HfScGa4 (Pmma)

HfScGa4 was built from ScB2 (P6/mmm) by replacing B by Ga, then making a 2 + 2 superlattice of Sc and Hf (10-10) planes.

VASP relaxed the cell in r2SCAN, with PBE PAW potentials (Sc_sv, Ga_d, Hf_pv), a 450 eV cutoff, Gaussian smearing of 0.1 eV. A copy was also relaxed with PBEsol (VASP) and the machine-learned potential SevenNet-0.

Computing times, on virtual CPUs of a shared Intel Xeon server
Method | k-points | One run
r2SCAN (VASP) | 10×8×2 | not given
r2SCAN (GPAW) | 10×8×2 | 7.2 min on 8 CPUs
PBEsol (VASP) | 10×8×2 | not given
TM (VASP) | 10×8×2 | not given
SevenNet-0 | n/a | under 1 s on 1 CPU
One run is the wall time to compute the 12-atom cell from scratch, at fixed geometry with those k-points, plus any analysis of its bands, orbitals and charges, which differs between methods.

A machine-learned potential finds that this structure, once disturbed, distorts and gains at least 72 meV per atom. Relaxed with r2SCAN (GPAW) in place of r2SCAN (VASP), this cell has proportions that differ by 4%, so its geometry is uncertain. The density of states is a broadened average over interpolated bands, and can be 20% or more from the value at the Fermi level itself.

The crystal is orthorhombic (Pmma). Its primitive cell in POSCAR format:
HfScGa4
1.0
0 -3.3296 0
-4.2326 0 0
0 0 -14.6503
Ga Hf Sc
8 2 2
Direct
0.5 0.5 0.9163
0.5 0.5 0.417
0.5 0 0.1649
0.5 0 0.6681
0.5 0 0.8337
0.5 0 0.333
0.5 0.5 0.0819
0.5 0.5 0.5851
0 0 0.9972
0 0.5 0.7528
0 0 0.5017
0 0.5 0.2483

Property | r2SCAN | PBEsol | SevenNet-0
Formation energy (eV/atom) | −0.496 | −0.498 | −0.458
Volume per atom (Å³) | 17.21 | 16.83 | 17.77
Density of states within 0.4 eV of E_F (states/eV per atom) | 0.31 | 0.32 | n/a

It has no band gap in r2SCAN, and the states at the Fermi level are mainly Hf d, Sc d and Ga p.

At 0 K, SevenNet-0 finds almost no stiffness against one strain.